Crystal record: AgScS2 (R-3m)

This crystal was derived from LiScS2 (R-3m) by replacing Li by Ag.

How was it computed?
We optimised the atoms and lattice with plane-wave PBEsol in Quantum ESPRESSO, keeping the symmetry. For comparison we relaxed it with the machine-learned potential MACE-MPA-0.

Computing times, on virtual CPUs of a shared server
Method | k-points | One run
PBEsol (Quantum ESPRESSO) | 8×8×8 | 3.6 min on 1 CPU
MACE-MPA-0 | n/a | under 1 s on 1 CPU
One run is the wall time to compute the 4-atom cell from scratch, at fixed geometry with those k-points, plus any analysis of its bands, orbitals and charges, which differs between methods.

A machine-learned potential finds that this structure, once disturbed, distorts and gains at least 56 meV per atom. The formation energy's elemental references include the S8 molecule.

Where are the atoms?
The crystal is trigonal (R-3m). Its primitive cell in JSON:
{"lattice_angstrom": [[1.8726, 3.2434, 0.0], [-1.8726, 3.2434, 0.0], [0.0, -2.1623, 6.1028]], "species": ["Ag", "S", "S", "Sc"], "fractional": [[0.0, 0.0, 0.0], [0.7565, 0.7565, 0.2695], [0.2435, 0.2435, 0.7305], [0.5, 0.5, 0.5]]}

Sc has 6 S at 2.58 Å; Ag has 6 S at 2.72 Å.

What does the calculation predict?
Band gap (eV): PBEsol gives 1.24
Formation energy (eV/atom): PBEsol gives −1.224, MACE-MPA-0 gives −1.178
Volume per atom (Å³): PBEsol gives 18.53, MACE-MPA-0 gives 19.70
Bulk modulus (GPa): PBEsol gives 86
Harmonic-mean hole mass (m_e): PBEsol gives 0.31
Shear modulus (GPa): PBEsol gives 13

In PBEsol the gap is indirect; the valence edge is mainly S p and Ag d; the conduction edge is mainly Sc d.

What is known of its stability?
At 0 K, PBEsol finds no imaginary vibration at the zone centre, though MACE-MPA-0 finds it unstable against strain.